Relaxed structures: MgSe

One point defect at a time was put into MgSe: Mg vacancy; Se vacancy; Se interstitial. The perfect cell has 36 atoms. Its lattice was held, and the atoms relaxed.

MgSe (P63/mmc), relaxed in r2SCAN-L (VASP):
{"group": "P6_3/mmc", "cell": {"a": 3.833, "c": 6.381}, "sites": [["Mg", "2a", 0, 0, 0], ["Se", "2c", "1/3", "2/3", 0.25]]}

A neutral Mg vacancy in MgSe (P63/mmc), 36-atom cell, spin-polarized, relaxed in r2SCAN (our DFT code):
{"group": "R-3m", "cell": {"a": 11.538, "c": 19.248}, "sites": [["Mg", "3b", 0, 0, 0.5], ["Mg", "6c", 0, 0, 0.1585], ["Mg", "6c", 0, 0, 0.3318], ["Mg", "18f", 0, 0.3299, 0], ["Mg", "18g", 0, 0.3357, 0.5], ["Se", "18h", 0.1075, 0.5537, 0.5825], ["Se", "18h", 0.1107, 0.2214, 0.2502], ["Se", "18h", 0.1111, 0.2222, 0.583]]}

A neutral Mg vacancy in MgSe (P63/mmc), 36-atom cell, spin-polarized, relaxed in PBEsol (our DFT code):
{"group": "R-3m", "cell": {"a": 11.491, "c": 19.182}, "sites": [["Mg", "3b", 0, 0, 0.5], ["Mg", "6c", 0, 0, 0.1604], ["Mg", "6c", 0, 0, 0.3323], ["Mg", "18f", 0, 0.3304, 0], ["Mg", "18g", 0, 0.3362, 0.5], ["Se", "18h", 0.1091, 0.5546, 0.5829], ["Se", "18h", 0.1106, 0.2212, 0.2503], ["Se", "18h", 0.1109, 0.5554, 0.2496]]}

A neutral Se vacancy in MgSe (P63/mmc), 36-atom cell, relaxed in r2SCAN (our DFT code):
{"group": "R3m", "cell": {"a": 11.538, "c": 19.248}, "sites": [["Mg", "9b", 0.2094, 0.1047, 0.1086], ["Mg", "9b", 0.2145, 0.1072, 0.9452], ["Mg", "9b", 0.2209, 0.1104, 0.6114], ["Mg", "9b", 0.2212, 0.1106, 0.4446], ["Mg", "9b", 0.2217, 0.4435, 0.9441], ["Mg", "9b", 0.2221, 0.4443, 0.4452], ["Se", "3a", 0, 0, 0.3607], ["Se", "3a", 0, 0, 0.695], ["Se", "9b", 0.1104, 0.5552, 0.1949], ["Se", "9b", 0.1108, 0.2217, 0.1942], ["Se", "9b", 0.1111, 0.2222, 0.8615], ["Se", "18c", 0.0003, 0.3314, 0.0279]]}

A neutral Se vacancy in MgSe (P63/mmc), 36-atom cell, relaxed in PBEsol (our DFT code):
{"group": "R3m", "cell": {"a": 11.491, "c": 19.182}, "sites": [["Mg", "9b", 0.2094, 0.1047, 0.1086], ["Mg", "9b", 0.2129, 0.1065, 0.9452], ["Mg", "9b", 0.2208, 0.1104, 0.6114], ["Mg", "9b", 0.2209, 0.1105, 0.4448], ["Mg", "9b", 0.2218, 0.4435, 0.9441], ["Mg", "9b", 0.222, 0.444, 0.4451], ["Se", "3a", 0, 0, 0.3607], ["Se", "3a", 0, 0, 0.6951], ["Se", "9b", 0.11, 0.555, 0.1951], ["Se", "9b", 0.1105, 0.5552, 0.5276], ["Se", "9b", 0.1109, 0.2218, 0.1944], ["Se", "18c", 0.0003, 0.3313, 0.0279]]}

A neutral Se vacancy in MgSe (P63/mmc), 36-atom cell, relaxed in r2SCAN-L (VASP):
{"group": "R3m", "cell": {"a": 11.498, "c": 19.142}, "sites": [["Mg", "9b", 0.2095, 0.1047, 0.6134], ["Mg", "9b", 0.2148, 0.1074, 0.7756], ["Mg", "9b", 0.2212, 0.1106, 0.2777], ["Mg", "9b", 0.2214, 0.1107, 0.1114], ["Mg", "9b", 0.2221, 0.4442, 0.1118], ["Mg", "9b", 0.2222, 0.4443, 0.6108], ["Se", "3a", 0, 0, 0.0273], ["Se", "3a", 0, 0, 0.3616], ["Se", "9b", 0.1098, 0.5549, 0.8617], ["Se", "9b", 0.1104, 0.2209, 0.8601], ["Se", "9b", 0.1109, 0.5554, 0.1945], ["Se", "18c", 0.0006, 0.332, 0.6943]]}

A neutral Se interstitial in MgSe (P63/mmc), 36-atom cell, relaxed in r2SCAN (our DFT code):
{"group": "R3m", "cell": {"a": 11.538, "c": 19.248}, "sites": [["Mg", "9b", 0.0876, 0.5438, 0.3972], ["Mg", "9b", 0.0881, 0.544, 0.2237], ["Mg", "9b", 0.1061, 0.5531, 0.8921], ["Mg", "9b", 0.1101, 0.2203, 0.058], ["Mg", "9b", 0.1102, 0.2205, 0.392], ["Mg", "9b", 0.1103, 0.5552, 0.5607], ["Se", "3a", 0, 0, 0.3068], ["Se", "3a", 0, 0, 0.5795], ["Se", "3a", 0, 0, 0.6972], ["Se", "3a", 0, 0, 0.9777], ["Se", "9b", 0.2166, 0.4332, 0.1331], ["Se", "9b", 0.218, 0.109, 0.1455], ["Se", "9b", 0.222, 0.444, 0.4804], ["Se", "18c", 0.003, 0.3359, 0.3091]]}

A neutral Se interstitial in MgSe (P63/mmc), 36-atom cell, relaxed in PBEsol (our DFT code):
{"group": "R3m", "cell": {"a": 11.491, "c": 19.182}, "sites": [["Mg", "9b", 0.0866, 0.5433, 0.397], ["Mg", "9b", 0.0871, 0.5435, 0.2236], ["Mg", "9b", 0.1057, 0.5529, 0.8925], ["Mg", "9b", 0.1099, 0.2198, 0.058], ["Mg", "9b", 0.11, 0.555, 0.5604], ["Mg", "9b", 0.1103, 0.2206, 0.3923], ["Se", "3a", 0, 0, 0.307], ["Se", "3a", 0, 0, 0.5783], ["Se", "3a", 0, 0, 0.6972], ["Se", "3a", 0, 0, 0.9771], ["Se", "9b", 0.2166, 0.4333, 0.1336], ["Se", "9b", 0.2171, 0.1085, 0.146], ["Se", "9b", 0.2216, 0.1108, 0.8128], ["Se", "18c", 0.0024, 0.3353, 0.3092]]}

A neutral Se interstitial in MgSe (P63/mmc), 36-atom cell, relaxed in r2SCAN-L (VASP):
{"group": "R3m", "cell": {"a": 11.498, "c": 19.142}, "sites": [["Mg", "9b", 0.0873, 0.5437, 0.3975], ["Mg", "9b", 0.0885, 0.5442, 0.2232], ["Mg", "9b", 0.1054, 0.5527, 0.8927], ["Mg", "9b", 0.1081, 0.5541, 0.5607], ["Mg", "9b", 0.1095, 0.219, 0.0578], ["Mg", "9b", 0.1097, 0.2194, 0.3921], ["Se", "3a", 0, 0, 0.3067], ["Se", "3a", 0, 0, 0.5787], ["Se", "3a", 0, 0, 0.6976], ["Se", "3a", 0, 0, 0.9772], ["Se", "9b", 0.2162, 0.4324, 0.1327], ["Se", "9b", 0.2173, 0.1087, 0.1457], ["Se", "9b", 0.222, 0.444, 0.4805], ["Se", "18c", 0.0032, 0.3362, 0.3092]]}
